Crystal record: Ti2TaLi (P4/mmm)

Ti2TaLi was built from Ti2TaZn (P4/mmm) by replacing Zn by Li.

How was it computed?
Structure relaxed by PBEsol in our DFT code. Relaxed separately: the machine-learned potential PET-OMat-S.

Computing times, on virtual CPUs of a shared Intel Xeon server
Method | k-points | One run
PBEsol (our DFT code) | 12×12×6 | 52 s on 1 CPU
OFR2 (VASP) | 12×12×6 | not given
HSE06 (our DFT code) | 10×10×5 | 2.2 min on 2 CPUs
RPA@r2SCAN (VASP) | n/a | not given
PET-OMat-S | n/a | under 1 s on 1 CPU
One run is the wall time to compute the 4-atom cell from scratch, at fixed geometry with those k-points, plus any analysis of its bands, orbitals and charges, which differs between methods. The RPA's time for a cell covers about twenty starts of its program, on the primitive cell and several k-meshes, which count as one run.

PBEsol: This metal's phonons change too much with the k-mesh or smearing to give. The plasma energy is the unscreened one, from the bands' slopes on the Fermi surface, which was sampled on a fine grid of its own, and not on the k-mesh. It is not the plasmon's energy, which is shifted by transitions between bands. Among metals that have been measured, Drude fits to optical data mostly come within 10% of such values for simple and noble metals. They are up to about 40% lower for transition metals and their compounds, and lower still for strongly correlated ones. The mean over directions is a root mean square. Spin-orbit coupling can matter with Ta: in tests on metals with 5d elements, it lowered the plasma energy by 5% typically and 17% at most. The product ρλ of resistivity and mean free path follows from the Fermi surface alone, which was sampled on a fine grid of its own, and not on the k-mesh. It assumes one mean free path λ for all electrons, and gives neither ρ nor λ by itself. The smaller it is, the less resistivity a thin film's or wire's surfaces add. As a guide to real films it is rough: among metals that have been measured, fits to resistivity against thickness match it for some, and are larger for most, at times tenfold. The mean over directions is a harmonic one, and can be far from the value in any one direction: here the values in the basal plane and along c differ by a factor of up to 1.7. Spin-orbit coupling can matter with Ta: in tests on W and Pt, it raised ρλ by 10 to 25%.

What does the calculation predict?
Method | Formation energy (eV/atom) | Volume per atom (Å³) | Drude plasma energy (mean over directions), in eV | Resistivity times mean free path, ρλ (mean over directions), in 10⁻¹⁶ Ω m²
PBEsol | 0.236 | 17.59 | 4.03 | 9.78
PET-OMat-S | 0.208 | 17.98 | n/a | n/a

It has no band gap in PBEsol, and the states at the Fermi level are mainly Ti d and Ta d. It has none in HSE06 either. r2SCAN in our DFT code has no result, as it relaxes the crystal to another structure.

What is known of its stability?
At 0 K, PBEsol finds it unstable against strain. In PBEsol it is unstable against its elements. The RPA's numerical error is about 5 meV per atom in a crystal with a clear gap and 15 in one without, or at times three times that, so it doesn't resolve smaller differences. In RPA@r2SCAN (VASP), at the PBEsol geometry and so with some strain energy, this crystal's formation energy from the elements is 0.270 eV/atom.

Where are the atoms?
The crystal is tetragonal (P4/mmm). Its primitive cell in extended XYZ format, in Å:
4
Lattice="3.1341 0 0 0 3.1341 0 0 0 7.1623" pbc="T T T"
Ti 0 0 1.612
Ti 0 0 5.551
Li 1.567 1.567 3.581
Ta 1.567 1.567 0